Ge8S3SeTe4 (R-3m)

This crystal was derived from Pb8S3SeTe4 (R-3m) by replacing Pb by Ge.

How was it computed?
Our DFT code relaxed the cell in r2SCAN, with our DFT code's soft PAW datasets, plane waves to 500 eV, Gaussian smearing of 0.02 eV. That geometry also served for the hybrid HSE06 (VASP). A copy was also relaxed with PBEsol (our DFT code).

Computing times, on virtual CPUs of a shared AMD EPYC server
Method | k-points | One run
r2SCAN (our DFT code) | 4×4×4 | 61 s on 1 CPU
r2SCAN (VASP) | 4×4×4 | not given
PBEsol (our DFT code) | 4×4×4 | 36 s on 1 CPU
r2SCAN+rVV10 (our DFT code) | 4×4×4 | 34 s on 2 CPUs
r2SCANh (our DFT code) | 2×2×2 | 52 s on 2 CPUs
HSE06 (VASP) | 2×2×2 | not given
One run is the wall time to compute the 16-atom cell from scratch, at fixed geometry with those k-points, plus any analysis of its bands, orbitals and charges, which differs between methods. Semilocal runs correct the energies, forces and stresses of HSE06 (VASP) for a coarse k-mesh, and a single run's time leaves them out.

A machine-learned potential finds that this structure, once disturbed, distorts and gains at least 34 meV per atom. Spin-orbit coupling is left out of the properties listed below, though the crystal holds Te. The formation energy's elemental references include the S8 molecule. The HSE06 k-mesh is coarse, which can put its gap about 0.1 eV off.

Where are the atoms?
The crystal is trigonal (R-3m). Its primitive cell in extended XYZ format, in Å:
16
Lattice="4.0536 2.3403 6.575 -4.0536 2.3403 6.575 0 -4.6807 6.575" pbc="T T T"
S 0 -2.34 3.287
S 2.027 1.17 3.287
S -2.027 1.17 3.287
Se 0 0 9.862
Te 0 0 0
Te 0 2.34 6.575
Te -2.027 -1.17 6.575
Te 2.027 -1.17 6.575
Ge 0 0 4.766
Ge 0 0 14.959
Ge -2.056 1.187 8.37
Ge 2.056 -1.187 11.355
Ge 0 -2.374 8.37
Ge 0 2.374 11.355
Ge 2.056 1.187 8.37
Ge -2.056 -1.187 11.355

What does the calculation predict?
Method | Band gap (eV) | Formation energy (eV/atom) | Volume per atom (Å³) | Bulk modulus (GPa)
r2SCAN | 0.24 | −0.040 | 23.39 | n/a
HSE06 | 0.50 | n/a | n/a | n/a
PBEsol | 0.02 | −0.154 | 22.59 | 62

The r2SCAN gap is so narrow that the bands may be crossed or inverted.

What is known of its stability?
The polar vibrations of monochalcogenides of Ge, Sn or Pb are sensitive to the pseudopotential, the basis and, with a narrow gap or none, the k-mesh. Under one functional, two programs can differ on them by tens of cm⁻¹, and even on whether the cell is stable, so a difference between methods needn't come from the functional. At 0 K, PBEsol finds it unstable, with imaginary vibration at the zone centre (down to 109i cm⁻¹).